Relaxed structures: GaAlPSb

The amount of Hg in GaAlPSb was varied, by putting it in place of one Al atom in cells of 36 and 16 atoms. In each cell the atoms and the lattice relaxed.

Hg substituting for Al in GaAlPSb (P3m1), 11.1% Hg, spin-polarized, relaxed in PBEsol (VASP):
{"group": "R3m", "cell": {"a": 12.216, "c": 20.557}, "sites": [["Al", "3a", 0, 0, 0.5478], ["Al", "3a", 0, 0, 0.8796], ["Al", "18c", 0.0013, 0.3317, 0.213], ["Ga", "9b", 0.11, 0.555, 0.0653], ["Ga", "9b", 0.1105, 0.5552, 0.3967], ["Ga", "9b", 0.111, 0.222, 0.0601], ["Hg", "3a", 0, 0, 0.2074], ["P", "3a", 0, 0, 0.0886], ["P", "3a", 0, 0, 0.432], ["P", "3a", 0, 0, 0.7637], ["P", "18c", 0.0005, 0.332, 0.0976], ["Sb", "9b", 0.1071, 0.5536, 0.9374], ["Sb", "9b", 0.1095, 0.5547, 0.5981], ["Sb", "9b", 0.1099, 0.555, 0.267]]}

Hg substituting for Al in GaAlPSb (P3m1), 25% Hg, relaxed in PBEsol (VASP):
16
Lattice="-3.499 -6.9539 2.018 3.4972 -6.9539 -2.0212 7.0082 0.002 4.0601" pbc="T T T"
Ga 0.01 -10.568 0.005
Sb 0.026 -7.929 0.028
Al 4.656 -6.752 0.022
Ga 0 -3.614 0.013
Sb 0.012 -0.975 0.038
P 1.151 -11.326 2.04
Ga 3.5 -10.655 2.023
Sb 3.462 -8.009 1.957
Al 1.189 -6.752 2.024
P 1.192 -4.372 2.019
Ga 3.506 -3.566 2.033
Sb 3.504 -0.898 2.03
Al 8.184 -6.772 2.057
Hg 4.634 -6.636 3.987
P 4.669 -4.2 4.047
P 4.68 -11.327 4.067
